Relaxed structures: TiFe4In

One point defect at a time was put into TiFe4In: Ti vacancy; Fe-on-Ti antisite; Ti-on-In antisite. The perfect cell has 24 atoms. Its lattice was held, and the atoms relaxed.

A neutral Ti vacancy in TiFe4In (F-43m), 24-atom cell, spin-polarized, relaxed in r2SCAN (VASP) (doubtful):
{"group": "P-43m", "cell": {"a": 6.913}, "sites": [["Fe", "4e", 0.3753, 0.3753, 0.3753], ["Fe", "12i", 0.1271, 0.1271, 0.3774], ["In", "4e", 0.2425, 0.2425, 0.7575], ["Ti", "3c", 0, 0.5, 0.5]]}

A neutral Ti vacancy in TiFe4In (F-43m), 24-atom cell, spin-polarized, relaxed in PBEsol (VASP) (doubtful):
{"group": "P-43m", "cell": {"a": 6.743}, "sites": [["Fe", "4e", 0.3767, 0.3767, 0.3767], ["Fe", "12i", 0.1291, 0.1291, 0.3802], ["In", "4e", 0.2366, 0.2366, 0.7634], ["Ti", "3c", 0, 0.5, 0.5]]}

A neutral Fe-on-Ti antisite in TiFe4In (F-43m), 24-atom cell, spin-polarized, relaxed in r2SCAN (VASP) (doubtful):
{"group": "P-43m", "cell": {"a": 6.913}, "sites": [["Fe", "1a", 0, 0, 0], ["Fe", "4e", 0.375, 0.375, 0.375], ["Fe", "12i", 0.1251, 0.1251, 0.373], ["In", "4e", 0.2467, 0.2467, 0.7533], ["Ti", "3c", 0, 0.5, 0.5]]}

A neutral Fe-on-Ti antisite in TiFe4In (F-43m), 24-atom cell, spin-polarized, relaxed in PBEsol (VASP) (doubtful):
{"group": "P-43m", "cell": {"a": 6.743}, "sites": [["Fe", "1a", 0, 0, 0], ["Fe", "4e", 0.3752, 0.3752, 0.3752], ["Fe", "12i", 0.1252, 0.1252, 0.3749], ["In", "4e", 0.2464, 0.2464, 0.7536], ["Ti", "3c", 0, 0.5, 0.5]]}

A neutral Ti-on-In antisite in TiFe4In (F-43m), 24-atom cell, spin-polarized, relaxed in r2SCAN (VASP) (doubtful):
{"group": "P-43m", "cell": {"a": 6.913}, "sites": [["Fe", "4e", 0.3751, 0.3751, 0.6249], ["Fe", "12i", 0.1234, 0.1234, 0.6278], ["In", "3c", 0, 0.5, 0.5], ["Ti", "1a", 0, 0, 0], ["Ti", "4e", 0.2497, 0.2497, 0.2497]]}

A neutral Ti-on-In antisite in TiFe4In (F-43m), 24-atom cell, spin-polarized, relaxed in PBEsol (VASP) (doubtful):
{"group": "P-43m", "cell": {"a": 6.743}, "sites": [["Fe", "4e", 0.3742, 0.3742, 0.6258], ["Fe", "12i", 0.1231, 0.1231, 0.6275], ["In", "3c", 0, 0.5, 0.5], ["Ti", "1a", 0, 0, 0], ["Ti", "4e", 0.2505, 0.2505, 0.2505]]}
